Computed properties of Pd5Ge2Si3 (P4/mmm)

This crystal was modelled from Ru5Ge2Si3 (P4/mmm; itself made from RuSi by substitution) by replacing Ru by Pd.

Our DFT code relaxed the cell in r2SCAN, with our DFT code's soft PAW datasets, plane waves to 500 eV, Gaussian smearing of 0.1 eV. A copy was also relaxed with PBEsol (our DFT code), the machine-learned potential PET-OMAD-S and rev-vdW-DF2 (VASP).

Computing times, on virtual CPUs of a shared AMD EPYC server
Method | k-points | One run
r2SCAN (our DFT code) | 11×11×2 | 56 s on 1 CPU
PBEsol (our DFT code) | 11×11×2 | 35 s on 1 CPU
rev-vdW-DF2 (VASP) | 11×11×2 | not given
r2SCAN+rVV10 (our DFT code) | 11×11×2 | 30 s on 1 CPU
MVS (VASP) | 11×11×2 | not given
HSE06 (our DFT code) | 10×10×2 | 41 s on 6 CPUs
HSE12s (our DFT code) | 10×10×2 | 49 s on 6 CPUs
PET-OMAD-S | n/a | under 1 s on 1 CPU
One run is the wall time to compute the 10-atom cell from scratch, at fixed geometry with those k-points, plus any analysis of its bands, orbitals and charges, which differs between methods.

The density of states is a broadened average over interpolated bands, and can be 20% or more from the value at the Fermi level itself.

{"space_group": "P4/mmm (No. 123)", "abc_angstrom": [2.96, 2.96, 17.078], "angles": [90, 90, 90], "sites": [["Si", "1c", 0.5, 0.5, 0], ["Si", "2h", 0.5, 0.5, 0.4059], ["Ge", "2h", 0.5, 0.5, 0.2024], ["Pd", "2g", 0, 0, 0.3254], ["Pd", "2g", 0, 0, 0.0823], ["Pd", "1b", 0, 0, 0.5]]}

At 0 K, PBEsol finds an imaginary vibration in a supercell of 320 atoms, which may only come from too few k-points.

Property | r2SCAN | PBEsol | PET-OMAD-S | rev-vdW-DF2
Formation energy (eV/atom) | −0.214 | −0.365 | −0.365 | −0.294
Volume per atom (Å³) | 14.96 | 14.62 | 14.63 | 15.14
Density of states at E_F (states/eV per atom) | 0.41 | 0.43 | n/a | 0.44
Highest phonon at Γ (cm⁻¹) | n/a | 311 | 312 | n/a

It has no band gap in r2SCAN. It has none in HSE06 or HSE12s either.